Relaxed structures: Sc3InS

One point defect at a time was put into Sc3InS: In-on-S antisite; Sc vacancy; H interstitial. The perfect cell has 40 atoms. Its lattice was held, and the atoms relaxed.

Sc3InS (Pm-3m), relaxed in PBEsol:
{"group": "Pm-3m", "cell": {"a": 4.758}, "sites": [["In", "1a", 0, 0, 0], ["S", "1b", 0.5, 0.5, 0.5], ["Sc", "3c", 0, 0.5, 0.5]]}

Sc3InS (Pm-3m), relaxed in r2SCAN+D3(BJ)-ATM:
{"group": "Pm-3m", "cell": {"a": 4.784}, "sites": [["In", "1a", 0, 0, 0], ["S", "1b", 0.5, 0.5, 0.5], ["Sc", "3c", 0, 0.5, 0.5]]}

A neutral In-on-S antisite in Sc3InS (Pm-3m), 40-atom cell, relaxed in r2SCAN:
{"group": "Pm-3m", "cell": {"a": 9.61}, "sites": [["In", "1a", 0, 0, 0], ["In", "8g", 0.2512, 0.2512, 0.2512], ["S", "1b", 0.5, 0.5, 0.5], ["S", "3c", 0, 0.5, 0.5], ["S", "3d", 0, 0, 0.5], ["Sc", "6e", 0, 0, 0.2616], ["Sc", "6f", 0.2504, 0.5, 0.5], ["Sc", "12h", 0, 0.2502, 0.5]]}

A neutral In-on-S antisite in Sc3InS (Pm-3m), 40-atom cell, relaxed in PBEsol:
{"group": "Pm-3m", "cell": {"a": 9.517}, "sites": [["In", "1a", 0, 0, 0], ["In", "8g", 0.251, 0.251, 0.251], ["S", "1b", 0.5, 0.5, 0.5], ["S", "3c", 0, 0.5, 0.5], ["S", "3d", 0, 0, 0.5], ["Sc", "6e", 0, 0, 0.2619], ["Sc", "6f", 0.2504, 0.5, 0.5], ["Sc", "12h", 0, 0.2501, 0.5]]}

A neutral In-on-S antisite in Sc3InS (Pm-3m), 40-atom cell, relaxed in r2SCAN+D3(BJ)-ATM:
{"group": "Pm-3m", "cell": {"a": 9.568}, "sites": [["In", "1a", 0, 0, 0], ["In", "8g", 0.2511, 0.2511, 0.2511], ["S", "1b", 0.5, 0.5, 0.5], ["S", "3c", 0, 0.5, 0.5], ["S", "3d", 0, 0, 0.5], ["Sc", "6e", 0, 0, 0.2615], ["Sc", "6f", 0.2505, 0.5, 0.5], ["Sc", "12h", 0, 0.2501, 0.5]]}

A neutral Sc vacancy in Sc3InS (Pm-3m), 40-atom cell, relaxed in r2SCAN:
{"group": "P4/mmm", "cell": {"a": 9.61, "c": 9.61}, "sites": [["In", "4j", 0.2581, 0.2581, 0], ["In", "4k", 0.2478, 0.2478, 0.5], ["S", "2g", 0, 0, 0.2225], ["S", "2h", 0.5, 0.5, 0.2508], ["S", "4i", 0, 0.5, 0.25], ["Sc", "1b", 0, 0, 0.5], ["Sc", "1c", 0.5, 0.5, 0], ["Sc", "1d", 0.5, 0.5, 0.5], ["Sc", "2e", 0, 0.5, 0.5], ["Sc", "2f", 0, 0.5, 0], ["Sc", "8s", 0, 0.2492, 0.2455], ["Sc", "8t", 0.2503, 0.5, 0.2477]]}

A neutral Sc vacancy in Sc3InS (Pm-3m), 40-atom cell, relaxed in PBEsol:
{"group": "P4/mmm", "cell": {"a": 9.517, "c": 9.517}, "sites": [["In", "4j", 0.2579, 0.2579, 0], ["In", "4k", 0.2481, 0.2481, 0.5], ["S", "2g", 0, 0, 0.2197], ["S", "2h", 0.5, 0.5, 0.2506], ["S", "4i", 0, 0.5, 0.25], ["Sc", "1b", 0, 0, 0.5], ["Sc", "1c", 0.5, 0.5, 0], ["Sc", "1d", 0.5, 0.5, 0.5], ["Sc", "2e", 0, 0.5, 0.5], ["Sc", "2f", 0, 0.5, 0], ["Sc", "8s", 0, 0.249, 0.2468], ["Sc", "8t", 0.2503, 0.5, 0.2483]]}

A neutral Sc vacancy in Sc3InS (Pm-3m), 40-atom cell, relaxed in r2SCAN+D3(BJ)-ATM:
{"group": "P4/mmm", "cell": {"a": 9.568, "c": 9.568}, "sites": [["In", "4j", 0.2577, 0.2577, 0], ["In", "4k", 0.2478, 0.2478, 0.5], ["S", "2g", 0, 0, 0.2209], ["S", "2h", 0.5, 0.5, 0.2508], ["S", "4i", 0, 0.5, 0.2501], ["Sc", "1b", 0, 0, 0.5], ["Sc", "1c", 0.5, 0.5, 0], ["Sc", "1d", 0.5, 0.5, 0.5], ["Sc", "2e", 0, 0.5, 0.5], ["Sc", "2f", 0, 0.5, 0], ["Sc", "8s", 0, 0.2491, 0.2454], ["Sc", "8t", 0.2503, 0.5, 0.248]]}

A neutral H interstitial in Sc3InS (Pm-3m), 40-atom cell, relaxed in r2SCAN:
{"group": "P4/mmm", "cell": {"a": 9.61, "c": 9.61}, "sites": [["H", "1c", 0.5, 0.5, 0], ["In", "2g", 0, 0, 0.2488], ["In", "2h", 0.5, 0.5, 0.2715], ["In", "4i", 0, 0.5, 0.2492], ["S", "4j", 0.2501, 0.2501, 0], ["S", "4k", 0.2499, 0.2499, 0.5], ["Sc", "4l", 0, 0.2525, 0], ["Sc", "4m", 0, 0.2471, 0.5], ["Sc", "4n", 0.2628, 0.5, 0], ["Sc", "4o", 0.2478, 0.5, 0.5], ["Sc", "8r", 0.2501, 0.2501, 0.2503]]}

A neutral H interstitial in Sc3InS (Pm-3m), 40-atom cell, relaxed in PBEsol:
{"group": "P4/mmm", "cell": {"a": 9.517, "c": 9.517}, "sites": [["H", "1c", 0.5, 0.5, 0], ["In", "2g", 0, 0, 0.2486], ["In", "2h", 0.5, 0.5, 0.2708], ["In", "4i", 0, 0.5, 0.2491], ["S", "4j", 0.25, 0.25, 0], ["S", "4k", 0.25, 0.25, 0.5], ["Sc", "4l", 0, 0.2525, 0], ["Sc", "4m", 0, 0.2469, 0.5], ["Sc", "4n", 0.2615, 0.5, 0], ["Sc", "4o", 0.2471, 0.5, 0.5], ["Sc", "8r", 0.2498, 0.2498, 0.2502]]}

A neutral H interstitial in Sc3InS (Pm-3m), 40-atom cell, relaxed in r2SCAN+D3(BJ)-ATM:
{"group": "P4/mmm", "cell": {"a": 9.568, "c": 9.568}, "sites": [["H", "1c", 0.5, 0.5, 0], ["In", "2g", 0, 0, 0.2487], ["In", "2h", 0.5, 0.5, 0.2713], ["In", "4i", 0, 0.5, 0.2491], ["S", "4j", 0.2501, 0.2501, 0], ["S", "4k", 0.2499, 0.2499, 0.5], ["Sc", "4l", 0, 0.2521, 0], ["Sc", "4m", 0, 0.2467, 0.5], ["Sc", "4n", 0.2628, 0.5, 0], ["Sc", "4o", 0.2477, 0.5, 0.5], ["Sc", "8r", 0.2502, 0.2502, 0.2503]]}
